Relaxed structures: MgCd4Se5

In MgCd4Se5, a fraction x of the Mg atoms was replaced by Zn. Every composition used one cell of 20 atoms with 2 of these sites, and the atoms and the lattice relaxed.

MgCd4Se5 (Cm), relaxed in TPSS (VASP):
{"group": "Cm", "cell": {"a": 7.536, "b": 4.357, "c": 17.915, "beta": 98.03}, "sites": [["Cd", "2a", 0.2015, 0, 0.6045], ["Cd", "2a", 0.3006, 0.5, 0.4015], ["Cd", "2a", 0.3994, 0, 0.1988], ["Cd", "2a", 0.4989, 0.5, 0.9963], ["Mg", "2a", 0.0998, 0.5, 0.7987], ["Se", "2a", 0.0488, 0, 0.1473], ["Se", "2a", 0.1483, 0.5, 0.9446], ["Se", "2a", 0.252, 0, 0.7558], ["Se", "2a", 0.3507, 0.5, 0.5526], ["Se", "2a", 0.45, 0, 0.3499]]}

MgCd4Se5 (Cm), relaxed in LDA (SIESTA):
{"group": "Cm", "cell": {"a": 7.318, "b": 4.235, "c": 17.38, "beta": 98.01}, "sites": [["Cd", "2a", 0.2007, 0, 0.6023], ["Cd", "2a", 0.3005, 0.5, 0.4006], ["Cd", "2a", 0.3997, 0, 0.1993], ["Cd", "2a", 0.4995, 0.5, 0.9982], ["Mg", "2a", 0.0998, 0.5, 0.7988], ["Se", "2a", 0.0493, 0, 0.1489], ["Se", "2a", 0.1488, 0.5, 0.9469], ["Se", "2a", 0.2512, 0, 0.7535], ["Se", "2a", 0.3502, 0.5, 0.5513], ["Se", "2a", 0.4501, 0, 0.3501]]}

MgZnCd8Se10 (Pm), relaxed in TPSS (VASP):
{"group": "Pm", "cell": {"a": 7.497, "b": 4.331, "c": 17.863, "beta": 98.05}, "sites": [["Cd", "1a", 0.0028, 0, 0.0044], ["Cd", "1a", 0.1991, 0, 0.5961], ["Cd", "1a", 0.6001, 0, 0.8026], ["Cd", "1a", 0.7957, 0, 0.3944], ["Cd", "1b", 0.1012, 0.5, 0.8006], ["Cd", "1b", 0.2998, 0.5, 0.3922], ["Cd", "1b", 0.5008, 0.5, 0.0067], ["Cd", "1b", 0.699, 0.5, 0.5991], ["Mg", "1b", 0.8997, 0.5, 0.2014], ["Se", "1a", 0.1486, 0, 0.4448], ["Se", "1a", 0.3527, 0, 0.0602], ["Se", "1a", 0.5491, 0, 0.6512], ["Se", "1a", 0.7385, 0, 0.2429], ["Se", "1a", 0.9523, 0, 0.8533], ["Se", "1b", 0.051, 0.5, 0.6495], ["Se", "1b", 0.2559, 0.5, 0.2407], ["Se", "1b", 0.4509, 0.5, 0.8554], ["Se", "1b", 0.6489, 0.5, 0.448], ["Se", "1b", 0.8526, 0.5, 0.0558], ["Zn", "1a", 0.4013, 0, 0.2005]]}

MgZnCd8Se10 (Pm), relaxed in LDA (SIESTA):
{"group": "Pm", "cell": {"a": 7.266, "b": 4.207, "c": 17.327, "beta": 97.98}, "sites": [["Cd", "1a", 0.0025, 0, 0.0024], ["Cd", "1a", 0.1993, 0, 0.5949], ["Cd", "1a", 0.5992, 0, 0.8032], ["Cd", "1a", 0.7948, 0, 0.3961], ["Cd", "1b", 0.1012, 0.5, 0.7992], ["Cd", "1b", 0.3015, 0.5, 0.3926], ["Cd", "1b", 0.4985, 0.5, 0.0064], ["Cd", "1b", 0.699, 0.5, 0.6009], ["Mg", "1b", 0.9011, 0.5, 0.2016], ["Se", "1a", 0.1489, 0, 0.444], ["Se", "1a", 0.3515, 0, 0.0603], ["Se", "1a", 0.5481, 0, 0.6521], ["Se", "1a", 0.737, 0, 0.2446], ["Se", "1a", 0.9524, 0, 0.8517], ["Se", "1b", 0.052, 0.5, 0.6484], ["Se", "1b", 0.2605, 0.5, 0.2411], ["Se", "1b", 0.4499, 0.5, 0.8554], ["Se", "1b", 0.6494, 0.5, 0.4499], ["Se", "1b", 0.8519, 0.5, 0.0537], ["Zn", "1a", 0.4014, 0, 0.2014]]}

ZnCd4Se5 (Cm), relaxed in PBE (VASP):
{"group": "Cm", "cell": {"a": 7.47, "b": 4.321, "c": 17.86, "beta": 97.98}, "sites": [["Cd", "2a", 0.2028, 0, 0.6083], ["Cd", "2a", 0.3014, 0.5, 0.4031], ["Cd", "2a", 0.3996, 0, 0.1981], ["Cd", "2a", 0.4976, 0.5, 0.9931], ["Se", "2a", 0.0481, 0, 0.1443], ["Se", "2a", 0.1464, 0.5, 0.9398], ["Se", "2a", 0.2531, 0, 0.76], ["Se", "2a", 0.3513, 0.5, 0.5543], ["Se", "2a", 0.45, 0, 0.3493], ["Zn", "2a", 0.0996, 0.5, 0.7996]]}

ZnCd4Se5 (Cm), relaxed in TPSS (VASP):
{"group": "Cm", "cell": {"a": 7.45, "b": 4.308, "c": 17.826, "beta": 97.98}, "sites": [["Cd", "2a", 0.2029, 0, 0.6087], ["Cd", "2a", 0.3014, 0.5, 0.4033], ["Cd", "2a", 0.3996, 0, 0.1981], ["Cd", "2a", 0.4975, 0.5, 0.9929], ["Se", "2a", 0.0481, 0, 0.1441], ["Se", "2a", 0.1463, 0.5, 0.9394], ["Se", "2a", 0.2533, 0, 0.7603], ["Se", "2a", 0.3514, 0.5, 0.5544], ["Se", "2a", 0.4499, 0, 0.3493], ["Zn", "2a", 0.0996, 0.5, 0.7995]]}
